Relaxed structures: Ba2LaTaO6

In Ba2LaTaO6, one Ta atom in 4 was replaced by Nb or Mo. All runs used one cell of 40 atoms, in which the atoms and the lattice relaxed.

Ba2LaTaO6 (C2/m), relaxed in r2SCAN+D3(BJ)-ATM:
{"group": "C2/m", "cell": {"a": 10.509, "b": 6.079, "c": 6.159, "beta": 125.17}, "sites": [["Ba", "4i", 0.2479, 0, 0.7413], ["La", "2a", 0, 0, 0], ["O", "4i", 0.2263, 0.5, 0.7986], ["O", "8j", 0.0398, 0.2688, 0.315], ["Ta", "2d", 0, 0.5, 0.5]]}

Nb substituting for Ta in Ba2LaTaO6 (C2/m), 1 in 4, relaxed in HSE06:
{"group": "C2/m", "cell": {"a": 12.295, "b": 12.172, "c": 10.505, "beta": 125.08}, "sites": [["Ba", "4i", 0.1198, 0, 0.2482], ["Ba", "4i", 0.1205, 0.5, 0.2479], ["Ba", "8j", 0.12, 0.2495, 0.7475], ["La", "4f", 0.25, 0.25, 0.5], ["La", "4i", 0.2498, 0.5, 0.9994], ["Nb", "2c", 0, 0, 0.5], ["O", "4i", 0.1486, 0, 0.7259], ["O", "4i", 0.1495, 0.5, 0.726], ["O", "8j", 0.0924, 0.1345, 0.9598], ["O", "8j", 0.0924, 0.3845, 0.4598], ["O", "8j", 0.0926, 0.3655, 0.9601], ["O", "8j", 0.0927, 0.1153, 0.4604], ["O", "8j", 0.1493, 0.2501, 0.2262], ["Ta", "2d", 0, 0.5, 0.5], ["Ta", "4g", 0, 0.25, 0]]}

Nb substituting for Ta in Ba2LaTaO6 (C2/m), 1 in 4, relaxed in PBEsol:
{"group": "C2/m", "cell": {"a": 12.264, "b": 12.089, "c": 10.438, "beta": 125.05}, "sites": [["Ba", "4i", 0.1194, 0, 0.2479], ["Ba", "4i", 0.1197, 0.5, 0.2475], ["Ba", "8j", 0.1194, 0.2496, 0.7473], ["La", "4f", 0.25, 0.25, 0.5], ["La", "4i", 0.2499, 0.5, 0.9996], ["Nb", "2c", 0, 0, 0.5], ["O", "4i", 0.1519, 0, 0.7266], ["O", "4i", 0.1521, 0.5, 0.7265], ["O", "8j", 0.0908, 0.1338, 0.9565], ["O", "8j", 0.0909, 0.3838, 0.4566], ["O", "8j", 0.0909, 0.1162, 0.4566], ["O", "8j", 0.091, 0.3662, 0.9567], ["O", "8j", 0.152, 0.2501, 0.2266], ["Ta", "2d", 0, 0.5, 0.5], ["Ta", "4g", 0, 0.25, 0]]}

Nb substituting for Ta in Ba2LaTaO6 (C2/m), 1 in 4, relaxed in r2SCAN:
{"group": "C2/m", "cell": {"a": 12.339, "b": 12.189, "c": 10.534, "beta": 125.15}, "sites": [["Ba", "4i", 0.1205, 0, 0.2481], ["Ba", "4i", 0.1207, 0.5, 0.2478], ["Ba", "8j", 0.1205, 0.2497, 0.7477], ["La", "4f", 0.25, 0.25, 0.5], ["La", "4i", 0.2499, 0.5, 0.9996], ["Nb", "2c", 0, 0, 0.5], ["O", "4i", 0.1489, 0.5, 0.7261], ["O", "4i", 0.1491, 0, 0.7264], ["O", "8j", 0.0926, 0.1345, 0.9605], ["O", "8j", 0.0927, 0.1156, 0.4603], ["O", "8j", 0.0927, 0.3845, 0.4606], ["O", "8j", 0.0927, 0.3655, 0.9606], ["O", "8j", 0.1489, 0.2501, 0.2262], ["Ta", "2d", 0, 0.5, 0.5], ["Ta", "4g", 0, 0.25, 0]]}

Nb substituting for Ta in Ba2LaTaO6 (C2/m), 1 in 4, relaxed in r2SCAN+D3(BJ)-ATM:
{"group": "C2/m", "cell": {"a": 12.319, "b": 12.157, "c": 10.508, "beta": 125.16}, "sites": [["Ba", "4i", 0.1205, 0, 0.2481], ["Ba", "4i", 0.1207, 0.5, 0.2479], ["Ba", "8j", 0.1206, 0.2497, 0.7478], ["La", "4f", 0.25, 0.25, 0.5], ["La", "4i", 0.2499, 0.5, 0.9996], ["Nb", "2c", 0, 0, 0.5], ["O", "4i", 0.1494, 0.5, 0.7262], ["O", "4i", 0.1496, 0, 0.7265], ["O", "8j", 0.0923, 0.1344, 0.96], ["O", "8j", 0.0924, 0.1157, 0.4598], ["O", "8j", 0.0924, 0.3844, 0.46], ["O", "8j", 0.0925, 0.3656, 0.9601], ["O", "8j", 0.1494, 0.2501, 0.2263], ["Ta", "2d", 0, 0.5, 0.5], ["Ta", "4g", 0, 0.25, 0]]}

Mo substituting for Ta in Ba2LaTaO6 (C2/m), 1 in 4, spin-polarized, relaxed in HSE06:
{"group": "C2/m", "cell": {"a": 12.29, "b": 12.174, "c": 10.482, "beta": 125.15}, "sites": [["Ba", "4i", 0.1191, 0, 0.2521], ["Ba", "4i", 0.1228, 0.5, 0.2496], ["Ba", "8j", 0.1183, 0.248, 0.7444], ["La", "4f", 0.25, 0.25, 0.5], ["La", "4i", 0.249, 0.5, 0.9954], ["Mo", "2c", 0, 0, 0.5], ["O", "4i", 0.1387, 0, 0.7183], ["O", "4i", 0.1518, 0.5, 0.7262], ["O", "8j", 0.0909, 0.3849, 0.4576], ["O", "8j", 0.0915, 0.135, 0.9575], ["O", "8j", 0.0933, 0.3664, 0.9612], ["O", "8j", 0.0967, 0.1161, 0.4657], ["O", "8j", 0.1496, 0.2505, 0.2259], ["Ta", "2d", 0, 0.5, 0.5], ["Ta", "4g", 0, 0.2502, 0]]}

Mo substituting for Ta in Ba2LaTaO6 (C2/m), 1 in 4, spin-polarized, relaxed in PBEsol:
{"group": "C2/m", "cell": {"a": 12.255, "b": 12.09, "c": 10.413, "beta": 125.1}, "sites": [["Ba", "4i", 0.1188, 0, 0.2518], ["Ba", "4i", 0.1222, 0.5, 0.2493], ["Ba", "8j", 0.1176, 0.2482, 0.7439], ["La", "4f", 0.25, 0.25, 0.5], ["La", "4i", 0.2491, 0.5, 0.9957], ["Mo", "2c", 0, 0, 0.5], ["O", "4i", 0.142, 0, 0.72], ["O", "4i", 0.1544, 0.5, 0.7265], ["O", "8j", 0.0894, 0.3842, 0.4542], ["O", "8j", 0.0898, 0.1342, 0.9541], ["O", "8j", 0.0914, 0.3671, 0.9574], ["O", "8j", 0.0953, 0.1167, 0.4633], ["O", "8j", 0.1524, 0.2505, 0.2263], ["Ta", "2d", 0, 0.5, 0.5], ["Ta", "4g", 0, 0.2502, 0]]}

Mo substituting for Ta in Ba2LaTaO6 (C2/m), 1 in 4, spin-polarized, relaxed in r2SCAN:
{"group": "C2/m", "cell": {"a": 12.332, "b": 12.19, "c": 10.509, "beta": 125.22}, "sites": [["Ba", "4i", 0.1198, 0, 0.2517], ["Ba", "4i", 0.1231, 0.5, 0.2496], ["Ba", "8j", 0.1188, 0.2484, 0.7446], ["La", "4f", 0.25, 0.25, 0.5], ["La", "4i", 0.2491, 0.5, 0.9958], ["Mo", "2c", 0, 0, 0.5], ["O", "4i", 0.1394, 0, 0.7195], ["O", "4i", 0.1513, 0.5, 0.7263], ["O", "8j", 0.0911, 0.3849, 0.4582], ["O", "8j", 0.0917, 0.1349, 0.9582], ["O", "8j", 0.0933, 0.3664, 0.9615], ["O", "8j", 0.0968, 0.1162, 0.466], ["O", "8j", 0.1493, 0.2504, 0.2259], ["Ta", "2d", 0, 0.5, 0.5], ["Ta", "4g", 0, 0.2501, 0]]}

Mo substituting for Ta in Ba2LaTaO6 (C2/m), 1 in 4, spin-polarized, relaxed in r2SCAN+D3(BJ)-ATM:
{"group": "C2/m", "cell": {"a": 12.312, "b": 12.159, "c": 10.485, "beta": 125.24}, "sites": [["Ba", "4i", 0.1198, 0, 0.2518], ["Ba", "4i", 0.1233, 0.5, 0.2497], ["Ba", "8j", 0.1189, 0.2484, 0.7447], ["La", "4f", 0.25, 0.25, 0.5], ["La", "4i", 0.2491, 0.5, 0.9959], ["Mo", "2c", 0, 0, 0.5], ["O", "4i", 0.1399, 0, 0.7198], ["O", "4i", 0.1518, 0.5, 0.7263], ["O", "8j", 0.0908, 0.3847, 0.4577], ["O", "8j", 0.0915, 0.1348, 0.9578], ["O", "8j", 0.093, 0.3665, 0.9611], ["O", "8j", 0.0967, 0.1163, 0.4658], ["O", "8j", 0.1498, 0.2504, 0.226], ["Ta", "2d", 0, 0.5, 0.5], ["Ta", "4g", 0, 0.2501, 0]]}
